Relaxed structures: Ti5NbCN5

In Ti5NbCN5, every Nb atom was replaced by V, Mo or Hf. Each began in the structure of Ti5NbCN5, and the atoms and the lattice relaxed within its symmetry.

Ti5NbCN5 (P3m1), relaxed in vdW-DF2 (VASP):
{"group": "P3m1", "cell": {"a": 3.082, "c": 15.253}, "sites": [["C", "1a", 0, 0, 0.2487], ["N", "1a", 0, 0, 0.7579], ["N", "1b", "1/3", "2/3", 0.4161], ["N", "1b", "1/3", "2/3", 0.9198], ["N", "1c", "2/3", "1/3", 0.082], ["N", "1c", "2/3", "1/3", 0.5752], ["Nb", "1b", "1/3", "2/3", 0.666], ["Ti", "1a", 0, 0, 0.001], ["Ti", "1a", 0, 0, 0.4967], ["Ti", "1b", "1/3", "2/3", 0.168], ["Ti", "1c", "2/3", "1/3", 0.3298], ["Ti", "1c", "2/3", "1/3", 0.839]]}

Ti5NbCN5 (P3m1), relaxed in r2SCAN+D3(BJ)-ATM (our DFT code):
{"group": "P3m1", "cell": {"a": 3.009, "c": 14.888}, "sites": [["C", "1a", 0, 0, 0.2487], ["N", "1a", 0, 0, 0.7579], ["N", "1b", "1/3", "2/3", 0.4164], ["N", "1b", "1/3", "2/3", 0.9195], ["N", "1c", "2/3", "1/3", 0.0818], ["N", "1c", "2/3", "1/3", 0.5753], ["Nb", "1b", "1/3", "2/3", 0.666], ["Ti", "1a", 0, 0, 0.0006], ["Ti", "1a", 0, 0, 0.4974], ["Ti", "1b", "1/3", "2/3", 0.1674], ["Ti", "1c", "2/3", "1/3", 0.3304], ["Ti", "1c", "2/3", "1/3", 0.8386]]}

Ti5NbCN5 (P3m1), relaxed in HSE06 (our DFT code):
{"group": "P3m1", "cell": {"a": 2.998, "c": 14.827}, "sites": [["C", "1a", 0, 0, 0.2489], ["N", "1a", 0, 0, 0.7581], ["N", "1b", "1/3", "2/3", 0.4164], ["N", "1b", "1/3", "2/3", 0.9194], ["N", "1c", "2/3", "1/3", 0.0818], ["N", "1c", "2/3", "1/3", 0.5748], ["Nb", "1b", "1/3", "2/3", 0.6657], ["Ti", "1a", 0, 0, 0.0002], ["Ti", "1a", 0, 0, 0.4987], ["Ti", "1b", "1/3", "2/3", 0.1674], ["Ti", "1c", "2/3", "1/3", 0.3304], ["Ti", "1c", "2/3", "1/3", 0.8381]]}

Ti5NbCN5 (P3m1), relaxed in HSE03 (our DFT code):
{"group": "P3m1", "cell": {"a": 3.0, "c": 14.834}, "sites": [["C", "1a", 0, 0, 0.2488], ["N", "1a", 0, 0, 0.758], ["N", "1b", "1/3", "2/3", 0.4164], ["N", "1b", "1/3", "2/3", 0.9194], ["N", "1c", "2/3", "1/3", 0.0818], ["N", "1c", "2/3", "1/3", 0.5751], ["Nb", "1b", "1/3", "2/3", 0.6659], ["Ti", "1a", 0, 0, 0.0003], ["Ti", "1a", 0, 0, 0.4985], ["Ti", "1b", "1/3", "2/3", 0.1673], ["Ti", "1c", "2/3", "1/3", 0.3304], ["Ti", "1c", "2/3", "1/3", 0.8381]]}

Ti5VCN5 (P3m1), relaxed in PBEsol (our DFT code):
{"group": "P3m1", "cell": {"a": 2.97, "c": 14.516}, "sites": [["C", "1a", 0, 0, 0.2509], ["N", "1a", 0, 0, 0.7466], ["N", "1b", "1/3", "2/3", 0.4226], ["N", "1b", "1/3", "2/3", 0.9128], ["N", "1c", "2/3", "1/3", 0.0799], ["N", "1c", "2/3", "1/3", 0.5876], ["Ti", "1a", 0, 0, 0.5062], ["Ti", "1a", 0, 0, 0.9963], ["Ti", "1b", "1/3", "2/3", 0.1669], ["Ti", "1c", "2/3", "1/3", 0.3348], ["Ti", "1c", "2/3", "1/3", 0.8299], ["V", "1b", "1/3", "2/3", 0.6655]]}

Ti5VCN5 (P3m1), relaxed in vdW-DF2 (VASP):
{"group": "P3m1", "cell": {"a": 3.056, "c": 14.947}, "sites": [["C", "1a", 0, 0, 0.2509], ["N", "1a", 0, 0, 0.7478], ["N", "1b", "1/3", "2/3", 0.4223], ["N", "1b", "1/3", "2/3", 0.9134], ["N", "1c", "2/3", "1/3", 0.0798], ["N", "1c", "2/3", "1/3", 0.5864], ["Ti", "1a", 0, 0, 0.5057], ["Ti", "1a", 0, 0, 0.997], ["Ti", "1b", "1/3", "2/3", 0.1678], ["Ti", "1c", "2/3", "1/3", 0.3336], ["Ti", "1c", "2/3", "1/3", 0.8301], ["V", "1b", "1/3", "2/3", 0.6653]]}

Ti5VCN5 (P3m1), relaxed in r2SCAN+D3(BJ)-ATM (our DFT code):
{"group": "P3m1", "cell": {"a": 2.984, "c": 14.585}, "sites": [["C", "1a", 0, 0, 0.251], ["N", "1a", 0, 0, 0.7472], ["N", "1b", "1/3", "2/3", 0.4227], ["N", "1b", "1/3", "2/3", 0.9129], ["N", "1c", "2/3", "1/3", 0.0796], ["N", "1c", "2/3", "1/3", 0.587], ["Ti", "1a", 0, 0, 0.5064], ["Ti", "1a", 0, 0, 0.9964], ["Ti", "1b", "1/3", "2/3", 0.1672], ["Ti", "1c", "2/3", "1/3", 0.3344], ["Ti", "1c", "2/3", "1/3", 0.8297], ["V", "1b", "1/3", "2/3", 0.6654]]}

Ti5VCN5 (P3m1), relaxed in HSE06 (our DFT code):
{"group": "P3m1", "cell": {"a": 2.97, "c": 14.546}, "sites": [["C", "1a", 0, 0, 0.2511], ["N", "1a", 0, 0, 0.7479], ["N", "1b", "1/3", "2/3", 0.4227], ["N", "1b", "1/3", "2/3", 0.9129], ["N", "1c", "2/3", "1/3", 0.0797], ["N", "1c", "2/3", "1/3", 0.5861], ["Ti", "1a", 0, 0, 0.5075], ["Ti", "1a", 0, 0, 0.9963], ["Ti", "1b", "1/3", "2/3", 0.1673], ["Ti", "1c", "2/3", "1/3", 0.3341], ["Ti", "1c", "2/3", "1/3", 0.8298], ["V", "1b", "1/3", "2/3", 0.6646]]}

Ti5VCN5 (P3m1), relaxed in HSE03 (our DFT code):
{"group": "P3m1", "cell": {"a": 2.972, "c": 14.55}, "sites": [["C", "1a", 0, 0, 0.2511], ["N", "1a", 0, 0, 0.7477], ["N", "1b", "1/3", "2/3", 0.4227], ["N", "1b", "1/3", "2/3", 0.9129], ["N", "1c", "2/3", "1/3", 0.0797], ["N", "1c", "2/3", "1/3", 0.5863], ["Ti", "1a", 0, 0, 0.5073], ["Ti", "1a", 0, 0, 0.9964], ["Ti", "1b", "1/3", "2/3", 0.1672], ["Ti", "1c", "2/3", "1/3", 0.3342], ["Ti", "1c", "2/3", "1/3", 0.8296], ["V", "1b", "1/3", "2/3", 0.6649]]}

Ti5MoCN5 (P3m1), unstable to distortion according to a learned potential, relaxed in PBEsol (our DFT code):
{"group": "P3m1", "cell": {"a": 2.983, "c": 14.751}, "sites": [["C", "1a", 0, 0, 0.2492], ["Mo", "1b", "1/3", "2/3", 0.6661], ["N", "1a", 0, 0, 0.7553], ["N", "1b", "1/3", "2/3", 0.418], ["N", "1b", "1/3", "2/3", 0.9175], ["N", "1c", "2/3", "1/3", 0.0817], ["N", "1c", "2/3", "1/3", 0.5782], ["Ti", "1a", 0, 0, 0.4985], ["Ti", "1a", 0, 0, 0.9996], ["Ti", "1b", "1/3", "2/3", 0.167], ["Ti", "1c", "2/3", "1/3", 0.332], ["Ti", "1c", "2/3", "1/3", 0.837]]}

Ti5MoCN5 (P3m1), unstable to distortion according to a learned potential, relaxed in vdW-DF2 (VASP):
{"group": "P3m1", "cell": {"a": 3.069, "c": 15.224}, "sites": [["C", "1a", 0, 0, 0.2489], ["Mo", "1b", "1/3", "2/3", 0.666], ["N", "1a", 0, 0, 0.7572], ["N", "1b", "1/3", "2/3", 0.4174], ["N", "1b", "1/3", "2/3", 0.9184], ["N", "1c", "2/3", "1/3", 0.0819], ["N", "1c", "2/3", "1/3", 0.576], ["Ti", "1a", 0, 0, 0.0004], ["Ti", "1a", 0, 0, 0.4972], ["Ti", "1b", "1/3", "2/3", 0.168], ["Ti", "1c", "2/3", "1/3", 0.3305], ["Ti", "1c", "2/3", "1/3", 0.838]]}

Ti5MoCN5 (P3m1), unstable to distortion according to a learned potential, relaxed in r2SCAN+D3(BJ)-ATM (our DFT code):
{"group": "P3m1", "cell": {"a": 2.996, "c": 14.833}, "sites": [["C", "1a", 0, 0, 0.2492], ["Mo", "1b", "1/3", "2/3", 0.6659], ["N", "1a", 0, 0, 0.7562], ["N", "1b", "1/3", "2/3", 0.4182], ["N", "1b", "1/3", "2/3", 0.9177], ["N", "1c", "2/3", "1/3", 0.0815], ["N", "1c", "2/3", "1/3", 0.5771], ["Ti", "1a", 0, 0, 0.4987], ["Ti", "1a", 0, 0, 0.9997], ["Ti", "1b", "1/3", "2/3", 0.1674], ["Ti", "1c", "2/3", "1/3", 0.3314], ["Ti", "1c", "2/3", "1/3", 0.837]]}

Ti5MoCN5 (P3m1), unstable to distortion according to a learned potential, relaxed in HSE06 (our DFT code):
{"group": "P3m1", "cell": {"a": 2.984, "c": 14.773}, "sites": [["C", "1a", 0, 0, 0.2494], ["Mo", "1b", "1/3", "2/3", 0.6653], ["N", "1a", 0, 0, 0.7566], ["N", "1b", "1/3", "2/3", 0.4187], ["N", "1b", "1/3", "2/3", 0.9175], ["N", "1c", "2/3", "1/3", 0.0816], ["N", "1c", "2/3", "1/3", 0.5759], ["Ti", "1a", 0, 0, 0.5], ["Ti", "1a", 0, 0, 0.9993], ["Ti", "1b", "1/3", "2/3", 0.1677], ["Ti", "1c", "2/3", "1/3", 0.3314], ["Ti", "1c", "2/3", "1/3", 0.8366]]}

Ti5MoCN5 (P3m1), unstable to distortion according to a learned potential, relaxed in HSE03 (our DFT code):
{"group": "P3m1", "cell": {"a": 2.986, "c": 14.778}, "sites": [["C", "1a", 0, 0, 0.2493], ["Mo", "1b", "1/3", "2/3", 0.6655], ["N", "1a", 0, 0, 0.7565], ["N", "1b", "1/3", "2/3", 0.4187], ["N", "1b", "1/3", "2/3", 0.9175], ["N", "1c", "2/3", "1/3", 0.0815], ["N", "1c", "2/3", "1/3", 0.5762], ["Ti", "1a", 0, 0, 0.4999], ["Ti", "1a", 0, 0, 0.9994], ["Ti", "1b", "1/3", "2/3", 0.1675], ["Ti", "1c", "2/3", "1/3", 0.3315], ["Ti", "1c", "2/3", "1/3", 0.8365]]}

Ti5HfCN5 (P3m1), relaxed in r2SCAN (our DFT code):
{"group": "P3m1", "cell": {"a": 3.045, "c": 14.887}, "sites": [["C", "1a", 0, 0, 0.2483], ["Hf", "1b", "1/3", "2/3", 0.667], ["N", "1a", 0, 0, 0.7567], ["N", "1b", "1/3", "2/3", 0.415], ["N", "1b", "1/3", "2/3", 0.9206], ["N", "1c", "2/3", "1/3", 0.0818], ["N", "1c", "2/3", "1/3", 0.5774], ["Ti", "1a", 0, 0, 0.0005], ["Ti", "1a", 0, 0, 0.4949], ["Ti", "1b", "1/3", "2/3", 0.167], ["Ti", "1c", "2/3", "1/3", 0.3301], ["Ti", "1c", "2/3", "1/3", 0.8407]]}

Ti5HfCN5 (P3m1), relaxed in PBEsol (our DFT code):
{"group": "P3m1", "cell": {"a": 3.024, "c": 14.789}, "sites": [["C", "1a", 0, 0, 0.2482], ["Hf", "1b", "1/3", "2/3", 0.667], ["N", "1a", 0, 0, 0.7577], ["N", "1b", "1/3", "2/3", 0.4144], ["N", "1b", "1/3", "2/3", 0.9208], ["N", "1c", "2/3", "1/3", 0.0822], ["N", "1c", "2/3", "1/3", 0.5764], ["Ti", "1a", 0, 0, 0.0008], ["Ti", "1a", 0, 0, 0.4948], ["Ti", "1b", "1/3", "2/3", 0.1665], ["Ti", "1c", "2/3", "1/3", 0.3304], ["Ti", "1c", "2/3", "1/3", 0.8407]]}

Ti5HfCN5 (P3m1), relaxed in vdW-DF2 (VASP):
{"group": "P3m1", "cell": {"a": 3.113, "c": 15.199}, "sites": [["C", "1a", 0, 0, 0.2482], ["Hf", "1b", "1/3", "2/3", 0.667], ["N", "1a", 0, 0, 0.7555], ["N", "1b", "1/3", "2/3", 0.415], ["N", "1b", "1/3", "2/3", 0.9205], ["N", "1c", "2/3", "1/3", 0.082], ["N", "1c", "2/3", "1/3", 0.5785], ["Ti", "1a", 0, 0, 0.0006], ["Ti", "1a", 0, 0, 0.4942], ["Ti", "1b", "1/3", "2/3", 0.1676], ["Ti", "1c", "2/3", "1/3", 0.3298], ["Ti", "1c", "2/3", "1/3", 0.8411]]}

Ti5HfCN5 (P3m1), relaxed in r2SCAN+D3(BJ)-ATM (our DFT code):
{"group": "P3m1", "cell": {"a": 3.038, "c": 14.855}, "sites": [["C", "1a", 0, 0, 0.2483], ["Hf", "1b", "1/3", "2/3", 0.667], ["N", "1a", 0, 0, 0.7569], ["N", "1b", "1/3", "2/3", 0.4149], ["N", "1b", "1/3", "2/3", 0.9206], ["N", "1c", "2/3", "1/3", 0.0819], ["N", "1c", "2/3", "1/3", 0.5772], ["Ti", "1a", 0, 0, 0.0006], ["Ti", "1a", 0, 0, 0.4949], ["Ti", "1b", "1/3", "2/3", 0.1669], ["Ti", "1c", "2/3", "1/3", 0.3301], ["Ti", "1c", "2/3", "1/3", 0.8407]]}

Ti5HfCN5 (P3m1), relaxed in HSE06 (our DFT code):
{"group": "P3m1", "cell": {"a": 3.028, "c": 14.827}, "sites": [["C", "1a", 0, 0, 0.2482], ["Hf", "1b", "1/3", "2/3", 0.6667], ["N", "1a", 0, 0, 0.7579], ["N", "1b", "1/3", "2/3", 0.4146], ["N", "1b", "1/3", "2/3", 0.9211], ["N", "1c", "2/3", "1/3", 0.082], ["N", "1c", "2/3", "1/3", 0.5759], ["Ti", "1a", 0, 0, 0.0002], ["Ti", "1a", 0, 0, 0.4954], ["Ti", "1b", "1/3", "2/3", 0.1669], ["Ti", "1c", "2/3", "1/3", 0.3296], ["Ti", "1c", "2/3", "1/3", 0.8415]]}

Ti5HfCN5 (P3m1), relaxed in HSE03 (our DFT code):
{"group": "P3m1", "cell": {"a": 3.029, "c": 14.834}, "sites": [["C", "1a", 0, 0, 0.2482], ["Hf", "1b", "1/3", "2/3", 0.6668], ["N", "1a", 0, 0, 0.758], ["N", "1b", "1/3", "2/3", 0.4146], ["N", "1b", "1/3", "2/3", 0.9211], ["N", "1c", "2/3", "1/3", 0.082], ["N", "1c", "2/3", "1/3", 0.5759], ["Ti", "1a", 0, 0, 0.0003], ["Ti", "1a", 0, 0, 0.4953], ["Ti", "1b", "1/3", "2/3", 0.1669], ["Ti", "1c", "2/3", "1/3", 0.3296], ["Ti", "1c", "2/3", "1/3", 0.8413]]}
